Relaxed structures: ZnWO4

In ZnWO4, one W atom in 4 was replaced by Ga, Ge or As. All runs used one cell of 24 atoms, in which the atoms and the lattice relaxed.

Ga substituting for W in ZnWO4 (P2/c), 1 in 4, spin-polarized, relaxed in r2SCAN:
24
Lattice="-4.603 0 -5.0233 4.6035 0 -4.9282 -4.6033 -5.7207 -0.0476" pbc="T T T"
W -2.275 -3.879 -8.711
Zn 0 -1.019 -8.708
O -5.753 -5.016 -8.027
O -1.333 -2.222 -7.891
O -3.332 -3.477 -7.196
O 1.073 -0.714 -6.905
Zn -4.636 -4.712 -6.304
Ga -2.301 -2.009 -6.244
O -1.071 -0.674 -5.452
O -5.891 -3.446 -5.37
O -1.271 -3.477 -5.291
O 1.292 -2.248 -4.651
O -8.056 -5.016 -4.556
O -3.269 -2.222 -4.596
O -3.494 -5.001 -4.528
W -2.328 -3.879 -3.776
Zn 0 -1.019 -3.732
O -5.712 -5.001 -3.031
O -1.291 -2.248 -2.813
O -3.315 -3.446 -2.188
O 1.072 -0.674 -2.012
Zn -4.57 -4.712 -1.255
W -2.302 -1.823 -1.268
O -1.072 -0.714 -0.559

Ga substituting for W in ZnWO4 (P2/c), 1 in 4, spin-polarized, relaxed in PBEsol:
24
Lattice="-4.571 0 -5.0013 4.5939 0 -4.9271 -4.5825 -5.7 -0.0371" pbc="T T T"
W -2.273 -3.852 -8.653
Zn 0.02 -1.023 -8.687
O -5.693 -4.997 -7.987
O -1.33 -2.205 -7.874
O -3.33 -3.483 -7.148
O 1.088 -0.716 -6.905
Zn -4.635 -4.75 -6.253
Ga -2.277 -1.913 -6.224
O 3.523 -0.716 -5.469
O -1.051 -0.667 -5.378
O -1.224 -3.483 -5.299
O -5.865 -3.433 -5.334
O -3.224 -2.205 -4.574
O 1.282 -2.241 -4.633
O -8.025 -4.997 -4.535
O -3.474 -4.97 -4.534
W -2.281 -3.852 -3.794
Zn 0.009 -0.987 -3.723
O -5.674 -4.97 -2.986
O -1.265 -2.241 -2.813
O -3.283 -3.433 -2.187
O 1.068 -0.667 -2.069
Zn -4.513 -4.75 -1.267
W -2.288 -1.846 -1.26

Ga substituting for W in ZnWO4 (P2/c), 1 in 4, spin-polarized, relaxed in r2SCAN+rVV10:
24
Lattice="-4.5838 0 -5.0184 4.5729 0 -4.913 -4.5784 -5.6924 -0.0527" pbc="T T T"
W -2.267 -3.858 -8.692
Zn -0.01 -1.006 -8.69
O -5.733 -5.002 -8.018
O -1.33 -2.214 -7.877
O -3.329 -3.456 -7.182
O 1.055 -0.703 -6.892
Zn -4.62 -4.693 -6.301
Ga -2.296 -1.991 -6.234
O -5.858 -3.427 -5.367
O -1.079 -0.661 -5.439
O -1.263 -3.456 -5.285
O -8.016 -5.002 -4.555
O -3.262 -2.214 -4.59
O 1.271 -2.243 -4.642
O -3.483 -4.987 -4.529
W -2.325 -3.858 -3.775
Zn -0.004 -1.01 -3.724
O -5.682 -4.987 -3.025
O -1.279 -2.243 -2.807
O -3.306 -3.427 -2.187
O 1.07 -0.661 -2.01
Zn -4.544 -4.693 -1.253
W -2.291 -1.813 -1.268
O -1.063 -0.703 -0.556

Ge substituting for W in ZnWO4 (P2/c), 1 in 4, spin-polarized, relaxed in r2SCAN:
24
Lattice="-4.6068 0 -4.9622 4.6505 0 -4.9068 -4.6286 -5.705 -0.0277" pbc="T T T"
W -2.234 -3.862 -8.636
Zn 0.038 -1.035 -8.635
O -5.747 -4.97 -7.946
O -1.321 -2.198 -7.742
O -3.293 -3.449 -7.081
O 1.111 -0.689 -6.865
Zn -4.632 -4.687 -6.23
Ge -2.287 -2.067 -6.182
O -1.116 -0.745 -5.439
O 3.572 -0.689 -5.443
O -5.889 -3.428 -5.285
O -1.281 -3.449 -5.283
O -3.253 -2.198 -4.622
O 1.329 -2.238 -4.625
O -8.084 -4.97 -4.473
O -3.505 -4.998 -4.466
W -2.34 -3.862 -3.728
Zn 0.016 -1.038 -3.701
O -5.719 -4.998 -2.991
O -1.297 -2.238 -2.777
O -3.336 -3.428 -2.172
O 1.149 -0.745 -1.963
Zn -4.593 -4.687 -1.227
W -2.309 -1.791 -1.247

Ge substituting for W in ZnWO4 (P2/c), 1 in 4, spin-polarized, relaxed in PBEsol:
24
Lattice="-4.5515 0 -4.9228 4.6463 0 -4.9158 -4.5989 -5.6851 -0.0035" pbc="T T T"
W -2.207 -3.849 -8.57
Zn 0.083 -1.038 -8.609
O -5.636 -4.963 -7.887
O -1.275 -2.194 -7.729
O -3.247 -3.435 -7.031
O 1.159 -0.692 -6.883
Zn -4.604 -4.737 -6.16
Ge -2.24 -1.933 -6.151
O -1.073 -0.707 -5.367
O 3.558 -0.692 -5.411
O -1.233 -3.435 -5.271
O -5.838 -3.421 -5.223
O -3.206 -2.194 -4.573
O 1.326 -2.238 -4.612
O -3.464 -4.978 -4.463
O -8.042 -4.963 -4.422
W -2.274 -3.849 -3.731
Zn 0.036 -1.008 -3.689
O -5.663 -4.978 -2.923
O -1.255 -2.238 -2.767
O -3.289 -3.421 -2.163
O 1.144 -0.707 -2.012
Zn -4.522 -4.737 -1.226
W -2.288 -1.816 -1.232

Ge substituting for W in ZnWO4 (P2/c), 1 in 4, spin-polarized, relaxed in r2SCAN+rVV10:
24
Lattice="-4.5861 0 -4.952 4.6275 0 -4.8948 -4.6068 -5.6812 -0.0286" pbc="T T T"
W -2.226 -3.847 -8.615
Zn 0.036 -1.024 -8.616
O -5.72 -4.959 -7.928
O -1.312 -2.189 -7.728
O -3.284 -3.431 -7.064
O 1.101 -0.68 -6.851
Zn -4.615 -4.674 -6.216
Ge -2.278 -2.051 -6.169
O -1.117 -0.733 -5.422
O 3.557 -0.68 -5.429
O -5.856 -3.411 -5.274
O -1.271 -3.431 -5.273
O -3.243 -2.189 -4.61
O 1.315 -2.234 -4.614
O -8.049 -4.959 -4.466
O -3.492 -4.985 -4.462
W -2.329 -3.847 -3.723
Zn 0.016 -1.03 -3.693
O -5.691 -4.985 -2.98
O -1.284 -2.234 -2.772
O -3.326 -3.411 -2.169
O 1.148 -0.733 -1.963
Zn -4.567 -4.674 -1.226
W -2.298 -1.785 -1.245

As substituting for W in ZnWO4 (P2/c), 1 in 4, spin-polarized, relaxed in r2SCAN:
24
Lattice="-4.5503 0 -4.8564 4.7108 0 -4.9103 -4.6305 -5.6688 0.0269" pbc="T T T"
W -2.142 -3.851 -8.497
Zn 0.14 -1.043 -8.546
O -5.62 -4.928 -7.798
O -1.223 -2.202 -7.599
O -3.192 -3.394 -6.948
O 1.24 -0.662 -6.874
Zn -4.6 -4.713 -6.086
As -2.215 -1.92 -6.091
O 3.591 -0.662 -5.361
O -1.096 -0.752 -5.35
O -1.237 -3.394 -5.233
O -5.838 -3.411 -5.124
O -3.207 -2.202 -4.583
O 1.374 -2.225 -4.602
O -3.467 -4.987 -4.41
O -8.071 -4.928 -4.329
W -2.288 -3.851 -3.684
Zn 0.06 -1.043 -3.663
O -5.674 -4.987 -2.862
O -1.253 -2.225 -2.723
O -3.303 -3.411 -2.147
O 1.217 -0.752 -1.975
Zn -4.541 -4.713 -1.185
W -2.295 -1.772 -1.207

As substituting for W in ZnWO4 (P2/c), 1 in 4, spin-polarized, relaxed in PBEsol:
24
Lattice="-4.5422 0 -4.8561 4.7023 0 -4.9098 -4.6222 -5.6678 0.0269" pbc="T T T"
W -2.142 -3.844 -8.498
Zn 0.14 -1.032 -8.545
O -5.604 -4.933 -7.797
O -1.217 -2.201 -7.61
O -3.19 -3.395 -6.948
O 1.232 -0.665 -6.871
Zn -4.591 -4.72 -6.083
As -2.211 -1.908 -6.09
O 3.591 -0.665 -5.363
O -1.086 -0.74 -5.342
O -1.232 -3.395 -5.233
O -5.825 -3.409 -5.131
O -3.205 -2.201 -4.57
O 1.372 -2.232 -4.596
O -3.464 -4.985 -4.409
O -8.063 -4.933 -4.329
W -2.28 -3.844 -3.682
Zn 0.06 -1.04 -3.662
O -5.66 -4.985 -2.862
O -1.252 -2.232 -2.728
O -3.299 -3.409 -2.14
O 1.206 -0.74 -1.982
Zn -4.533 -4.72 -1.188
W -2.291 -1.785 -1.207

As substituting for W in ZnWO4 (P2/c), 1 in 4, spin-polarized, relaxed in r2SCAN+rVV10:
24
Lattice="-4.5378 0 -4.8491 4.6881 0 -4.8936 -4.613 -5.6413 0.0223" pbc="T T T"
W -2.144 -3.836 -8.478
Zn 0.131 -1.036 -8.525
O -5.604 -4.915 -7.783
O -1.223 -2.191 -7.583
O -3.193 -3.377 -6.931
O 1.229 -0.651 -6.858
Zn -4.588 -4.69 -6.076
As -2.213 -1.903 -6.078
O -1.095 -0.739 -5.335
O 3.572 -0.651 -5.343
O -1.232 -3.377 -5.225
O -5.815 -3.393 -5.118
O -3.202 -2.191 -4.573
O 1.358 -2.219 -4.588
O -3.459 -4.971 -4.404
O -8.047 -4.915 -4.328
W -2.281 -3.836 -3.678
Zn 0.056 -1.033 -3.654
O -5.654 -4.971 -2.859
O -1.245 -2.219 -2.719
O -3.299 -3.393 -2.144
O 1.208 -0.739 -1.972
Zn -4.525 -4.69 -1.186
W -2.288 -1.763 -1.207
